Tetragonal Au2MnSnS4 from first principles

This crystal was modelled from Cu2MnSnS4 (I-42m) by replacing Cu by Au.

Structure relaxed by PBEsol in the program GPAW. Also run on that structure: SCAN (VASP). Relaxed separately: the machine-learned potential MACE-MPA-0.

Computing times, on virtual CPUs of a shared server
Method | k-points | One run
PBEsol (GPAW) | 9×9×9 | 3.3 min on 8 CPUs
SCAN (VASP) | 9×9×9 | not given
MACE-MPA-0 | n/a | under 1 s on 1 CPU
One run is the wall time to compute the 8-atom cell from scratch, at fixed geometry with those k-points, plus any analysis of its bands, orbitals and charges, which differs between methods.

A machine-learned potential finds that this structure, once disturbed, distorts and gains at least 45 meV per atom. The density of states is a broadened average over interpolated bands, and can be 20% or more from the value at the Fermi level itself. The formation energy's elemental references include antiferromagnetic fcc Mn and the S8 molecule. The spins were started parallel, and another order may lie lower.

Formation energy (eV/atom): PBEsol gives −0.176, MACE-MPA-0 gives −0.225
Spin moment per atom (μB): PBEsol gives 0.57, SCAN gives 0.61
Volume per atom (Å³): PBEsol gives 22.36, MACE-MPA-0 gives 22.91
Density of states at E_F (states/eV per atom): PBEsol gives 0.25, SCAN gives 0.12

It has no band gap in PBEsol, and the states at the Fermi level are mainly S p, Mn d and Au d. Local-orbital LDA in the program SIESTA has no result, as it relaxes the crystal to another structure.

At 0 K, MACE-MPA-0 finds a vibration that is very soft or unstable.

data_Au2MnSnS4
_symmetry_space_group_name_H-M 'I-42m'
_symmetry_Int_Tables_number 121
_cell_length_a 5.617
_cell_length_b 5.617
_cell_length_c 11.338
_cell_angle_alpha 90
_cell_angle_beta 90
_cell_angle_gamma 90
loop_
_atom_site_label
_atom_site_fract_x
_atom_site_fract_y
_atom_site_fract_z
S1 0.261 0.261 0.3791
Mn1 0 0 0
Au1 0 0.5 0.25
Sn1 0 0 0.5